Hexagonal Hf2ZrW3N6 from first principles

This crystal was built from HfWN2 (P-6; itself made from TaN by substitution) by replacing 33.3% of the Hf by Zr in an ordered pattern.

How was it computed?
The geometry is from PBEsol (VASP, 520 eV cutoff) under symmetry constraints. Values from the machine-learned potential PET-OMat-S follow a separate relaxation.

Computing times, on virtual CPUs of a shared server
Method | k-points | One run
PBEsol (VASP) | 7×7×5 | 3.6 min on 1 CPU
LAK (VASP) | 7×7×5 | 2.4 min on 4 CPUs
PET-OMat-S | n/a | under 1 s on 1 CPU
One run is the wall time to compute the 12-atom cell from scratch, at fixed geometry with those k-points, plus any analysis of its bands, orbitals and charges, which differs between methods.

The density of states is a broadened average over interpolated bands, and can be 20% or more from the value at the Fermi level itself.

Where are the atoms?
The crystal is hexagonal (P-6). Its primitive cell in extended XYZ format, in Å:
12
Lattice="5.2298 0 0 -2.6149 4.5291 0 0 0 5.8243" pbc="T T T"
N -0.624 4.492 4.382
N 1.587 2.824 4.382
N -0.963 1.743 4.382
N -0.624 4.492 1.443
N 1.587 2.824 1.443
N -0.963 1.743 1.443
Zr 2.615 1.51 0
Hf 0 3.019 2.912
Hf 2.615 1.51 2.912
W 0 0 4.317
W 0 3.019 0
W 0 0 1.508

What does the calculation predict?
Method | Formation energy (eV/atom) | Volume per atom (Å³) | Bulk modulus (GPa) | Density of states within 0.4 eV of E_F (states/eV per atom)
PBEsol | −1.263 | 11.50 | n/a | 0.12
PET-OMat-S | −1.081 | 11.83 | 278 | n/a

It has no band gap in PBEsol, and the states at the Fermi level are mainly W d.

What is known of its stability?
At 0 K, PET-OMat-S finds no imaginary vibration in a supercell of 48 atoms.